Crystal record: PdCu2Ag6 (Immm)

PdCu2Ag6 was modelled from PdCu8 (I4/mmm) by replacing 75% of the Cu by Ag in an ordered pattern.

Structure relaxed by r2SCAN in the program VASP. Relaxed separately: PBEsol (GPAW) and the machine-learned potential MACE-MPA-0.

Computing times, on virtual CPUs of a shared Intel Xeon server
Method | k-points | One run
r2SCAN (VASP) | 9×9×9 | not given
PBEsol (GPAW) | 9×9×9 | 4.6 min on 8 CPUs
MACE-MPA-0 | n/a | under 1 s on 1 CPU
One run is the wall time to compute the 9-atom cell from scratch, at fixed geometry with those k-points, plus any analysis of its bands, orbitals and charges, which differs between methods.

The density of states is a broadened average over interpolated bands, and can be 20% or more from the value at the Fermi level itself.

The crystal is orthorhombic (Immm). Its primitive cell in fractional coordinates:
a, b, c = 6.319, 6.319, 6.319 Å; α, β, γ = 95.33°, 95.84°, 143.65°
Ag 0.331 0.3351 0.6661
Ag 0.669 0.6649 0.3339
Ag 0.331 0.6649 0.9958
Ag 0.669 0.3351 0.0042
Ag 0 0.3397 0.3397
Ag 0 0.6603 0.6603
Cu 0.3324 0 0.3324
Cu 0.6676 0 0.6676
Pd 0 0 0

At 0 K, MACE-MPA-0 finds no imaginary vibration in a supercell of 72 atoms. In r2SCAN it is unstable against its elements.

Property | Method and value
Formation energy (eV/atom) | r2SCAN gives 0.032, PBEsol gives 0.026, MACE-MPA-0 gives 0.031
Volume per atom (Å³) | r2SCAN gives 15.79, PBEsol gives 15.31, MACE-MPA-0 gives 16.44
Bulk modulus (GPa) | MACE-MPA-0 gives 98
Density of states within 0.4 eV of E_F (states/eV per atom) | r2SCAN gives 0.26, PBEsol gives 0.27

It has no band gap in r2SCAN.